Relaxed structures: BiS2

Films of BiS2 with (001) faces were cut to different thicknesses. Each has the bulk's composition, and bare surfaces. The in-plane lattice was held at the bulk's, and all atoms relaxed.

BiS2 (C2/m), relaxed in PBEsol (Quantum ESPRESSO):
{"group": "C2/m", "cell": {"a": 15.767, "b": 3.995, "c": 11.209, "beta": 128.04}, "sites": [["Bi", "4i", 0.1005, 0.5, 0.8735], ["Bi", "4i", 0.2075, 0.5, 0.6138], ["S", "4i", 0.0365, 0, 0.4481], ["S", "4i", 0.0767, 0, 0.0317], ["S", "4i", 0.153, 0.5, 0.3369], ["S", "4i", 0.2144, 0, 0.8471]]}

The (001) surface of BiS2 (C2/m), 4.4 Å film, relaxed in PBEsol (Quantum ESPRESSO):
6
Lattice="3.9951 0 0 -1.9976 7.8835 0 0 0 15.6826" pbc="T T F"
S 0 2.836 6.303
S 0 7.612 7.091
Bi 1.998 4.543 7.324
Bi 0 1.339 8.359
S 0 6.153 8.591
S 1.998 3.046 9.38

The (001) surface of BiS2 (C2/m), 13.2 Å film, relaxed in PBEsol (Quantum ESPRESSO):
18
Lattice="3.9951 0 0 -1.9976 7.8835 0 0 0 24.5022" pbc="T T F"
S 0 2.372 6.303
Bi 1.998 4.195 6.856
S 0 7.615 7.343
S 0 5.736 8.209
Bi 0 1.221 8.676
S 1.998 3.192 9.196
S 1.998 6.771 10.809
Bi 0 4.899 11.283
S 1.998 1.512 11.784
S 1.998 3.369 12.719
Bi 1.998 7.865 13.219
S 0 5.993 13.693
S 1.998 1.689 15.306
Bi 0 3.66 15.826
S 1.998 7.028 16.293
S 1.998 5.149 17.16
Bi 1.998 0.686 17.646
S 0 2.509 18.199

The (001) surface of BiS2 (C2/m), 22.0 Å film, relaxed in PBEsol (Quantum ESPRESSO):
30
Lattice="3.9951 0 0 -1.9976 7.8835 0 0 0 33.3217" pbc="T T F"
S 0 2.355 6.297
Bi 1.998 4.177 6.851
S 0 7.6 7.338
S 0 5.72 8.201
Bi 0 1.207 8.673
S 1.998 3.176 9.193
S 1.998 6.767 10.801
Bi 0 4.909 11.263
S 1.998 1.504 11.796
S 1.998 3.367 12.721
Bi 1.998 7.848 13.237
S 0 5.977 13.683
S 1.998 1.444 15.312
Bi 0 3.426 15.547
S 1.998 6.872 16.379
S 1.998 4.892 16.943
Bi 1.998 0.454 17.775
S 0 2.437 18.01
S 0 5.787 19.639
Bi 1.998 3.916 20.085
S 0 0.513 20.601
S 0 2.376 21.526
Bi 0 6.855 22.059
S 1.998 4.996 22.521
S 0 0.704 24.129
Bi 1.998 2.673 24.649
S 0 6.044 25.121
S 0 4.164 25.983
Bi 1.998 7.587 26.471
S 1.998 1.525 27.024
